Crystal record: HfCoSn (P-62c)

The starting structure is Materials Project mp-22315.

Method
VASP relaxed the atoms and the lattice in PBE, with PBE PAW potentials (Co, Sn_d, Hf_pv), a 520 eV cutoff, Gaussian smearing of 0.1 eV and 4×4×4 k-points along the computed cell's own vectors. The spins are collinear and spin–orbit coupling is left out, so no moment has an orbital part. An atom's moment is the part within a sphere round it, so the atoms' moments needn't add up to the cell's.

Computing times, on virtual CPUs of a shared server
Method | k-points | Work | Runs | Total CPU time
PBE (VASP) | 4×4×4 | 1 cell of 18 atoms, relaxed | 4 | 2 h
A total includes any relaxation, mostly from another method's geometry, and further runs for band edges, spin states, other properties or references, whose cells and meshes can differ.

The PBE formation energy is against the pure elements, each relaxed by the same method, and has no fitted corrections. In a test on known compounds, such values lay typically 0.05 eV per atom from measured enthalpies, and over 0.18 in one case of ten. It doesn't show whether the crystal is stable against other compounds.

Results
Property | Method and value
Net spin moment of the 18-atom cell | PBE gives 0.00 μB
Formation energy | PBE gives −0.432 eV/atom
Volume | PBE gives 17.39 Å³ per atom

In PBE the state given has no atom with a moment of 0.1 μB or more, and no gap or one of under 0.1 eV. Its spins started with sizes of 2.5 μB on Co. The crystal was first relaxed from a start with parallel spins, and two other patterns of signs were then tried at that geometry. Both ended with much the same moments as the first. An order that wasn't tried may lie lower. The relaxation kept the symmetry of the atoms and their starting spins. Any distortions of under 0.02 Å were then averaged out.

Structure
The crystal is hexagonal, P-62c (No. 190), with a = 7.113 Å, c = 7.146 Å. These and the sites are of the conventional cell, and the computed one has 18 atoms.

Element | Site | Position | Spin moment in PBE (μB)
Co | 4f | 2/3, 1/3, 0.0353 | 0.00
Co | 2b | 0, 0, 1/4 | 0.00
Sn | 6g | 0, 0.7321, 0 | 0.00
Hf | 6h | 0.0072, 0.4005, 1/4 | 0.00

Experiment
The measured lattice constant a is 7.131 Å (Zumdick et al., 1999), while PBE gives 7.113 Å. The measured lattice constant c is 7.054 Å (Zumdick et al., 1999), while PBE gives 7.146 Å.